Relaxed structures: CdS

In CdS, one Cd atom in 16 was replaced by Ca, Sc or Gd. All runs used one cell of 32 atoms, in which the atoms and the lattice relaxed.

CdS (Fm-3m), relaxed in optPBE-vdW (VASP):
{"group": "Fm-3m", "cell": {"a": 5.529}, "sites": [["Cd", "4a", 0, 0, 0], ["S", "4b", 0, 0, 0.5]]}

CdS (Fm-3m), relaxed in HISS (our DFT code):
{"group": "Fm-3m", "cell": {"a": 5.434}, "sites": [["Cd", "4a", 0, 0, 0], ["S", "4b", 0, 0, 0.5]]}

Ca substituting for Cd in CdS (Fm-3m), 1 in 16, relaxed in PBEsol (our DFT code):
{"group": "Im-3m", "cell": {"a": 10.826}, "sites": [["Ca", "2a", 0, 0, 0], ["Cd", "6b", 0, 0, 0.5], ["Cd", "24h", 0, 0.2509, 0.2509], ["S", "8c", 0.25, 0.25, 0.25], ["S", "12d", 0, 0.25, 0.5], ["S", "12e", 0, 0, 0.2562]]}

Ca substituting for Cd in CdS (Fm-3m), 1 in 16, relaxed in optPBE-vdW (VASP):
{"group": "Im-3m", "cell": {"a": 11.086}, "sites": [["Ca", "2a", 0, 0, 0], ["Cd", "6b", 0, 0, 0.5], ["Cd", "24h", 0, 0.2509, 0.2509], ["S", "8c", 0.25, 0.25, 0.25], ["S", "12d", 0, 0.25, 0.5], ["S", "12e", 0, 0, 0.2549]]}

Ca substituting for Cd in CdS (Fm-3m), 1 in 16, relaxed in r2SCAN (our DFT code):
{"group": "Im-3m", "cell": {"a": 10.939}, "sites": [["Ca", "2a", 0, 0, 0], ["Cd", "6b", 0, 0, 0.5], ["Cd", "24h", 0, 0.251, 0.251], ["S", "8c", 0.25, 0.25, 0.25], ["S", "12d", 0, 0.25, 0.5], ["S", "12e", 0, 0, 0.2557]]}

Ca substituting for Cd in CdS (Fm-3m), 1 in 16, relaxed in HISS (our DFT code):
{"group": "Im-3m", "cell": {"a": 10.901}, "sites": [["Ca", "2a", 0, 0, 0], ["Cd", "6b", 0, 0, 0.5], ["Cd", "24h", 0, 0.251, 0.251], ["S", "8c", 0.25, 0.25, 0.25], ["S", "12d", 0, 0.25, 0.5], ["S", "12e", 0, 0, 0.256]]}

Sc substituting for Cd in CdS (Fm-3m), 1 in 16, spin-polarized, relaxed in PBEsol (our DFT code):
{"group": "Im-3m", "cell": {"a": 10.799}, "sites": [["Cd", "6b", 0, 0, 0.5], ["Cd", "24h", 0, 0.2507, 0.2507], ["S", "8c", 0.25, 0.25, 0.25], ["S", "12d", 0, 0.25, 0.5], ["S", "12e", 0, 0, 0.2423], ["Sc", "2a", 0, 0, 0]]}

Sc substituting for Cd in CdS (Fm-3m), 1 in 16, spin-polarized, relaxed in optPBE-vdW (VASP):
{"group": "Im-3m", "cell": {"a": 11.061}, "sites": [["Cd", "6b", 0, 0, 0.5], ["Cd", "24h", 0, 0.2505, 0.2505], ["S", "8c", 0.25, 0.25, 0.25], ["S", "12d", 0, 0.25, 0.5], ["S", "12e", 0, 0, 0.2402], ["Sc", "2a", 0, 0, 0]]}

Sc substituting for Cd in CdS (Fm-3m), 1 in 16, spin-polarized, relaxed in r2SCAN (our DFT code):
{"group": "Im-3m", "cell": {"a": 10.911}, "sites": [["Cd", "6b", 0, 0, 0.5], ["Cd", "24h", 0, 0.2507, 0.2507], ["S", "8c", 0.25, 0.25, 0.25], ["S", "12d", 0, 0.25, 0.5], ["S", "12e", 0, 0, 0.2417], ["Sc", "2a", 0, 0, 0]]}

Gd substituting for Cd in CdS (Fm-3m), 1 in 16, spin-polarized, relaxed in PBEsol (our DFT code):
{"group": "Im-3m", "cell": {"a": 10.847}, "sites": [["Cd", "6b", 0, 0, 0.5], ["Cd", "24h", 0, 0.2521, 0.2521], ["Gd", "2a", 0, 0, 0], ["S", "8c", 0.25, 0.25, 0.25], ["S", "12d", 0, 0.25, 0.5], ["S", "12e", 0, 0, 0.2528]]}

Gd substituting for Cd in CdS (Fm-3m), 1 in 16, spin-polarized, relaxed in optPBE-vdW (VASP):
{"group": "Im-3m", "cell": {"a": 11.114}, "sites": [["Cd", "6b", 0, 0, 0.5], ["Cd", "24h", 0, 0.2521, 0.2521], ["Gd", "2a", 0, 0, 0], ["S", "8c", 0.25, 0.25, 0.25], ["S", "12d", 0, 0.25, 0.5], ["S", "12e", 0, 0, 0.251]]}

Gd substituting for Cd in CdS (Fm-3m), 1 in 16, spin-polarized, relaxed in r2SCAN (our DFT code):
{"group": "Im-3m", "cell": {"a": 10.965}, "sites": [["Cd", "6b", 0, 0, 0.5], ["Cd", "24h", 0, 0.2524, 0.2524], ["Gd", "2a", 0, 0, 0], ["S", "8c", 0.25, 0.25, 0.25], ["S", "12d", 0, 0.25, 0.5], ["S", "12e", 0, 0, 0.2521]]}

Gd substituting for Cd in CdS (Fm-3m), 1 in 16, spin-polarized, relaxed in HISS (our DFT code):
{"group": "Im-3m", "cell": {"a": 10.93}, "sites": [["Cd", "6b", 0, 0, 0.5], ["Cd", "24h", 0, 0.2525, 0.2525], ["Gd", "2a", 0, 0, 0], ["S", "8c", 0.25, 0.25, 0.25], ["S", "12d", 0, 0.25, 0.5], ["S", "12e", 0, 0, 0.2522]]}
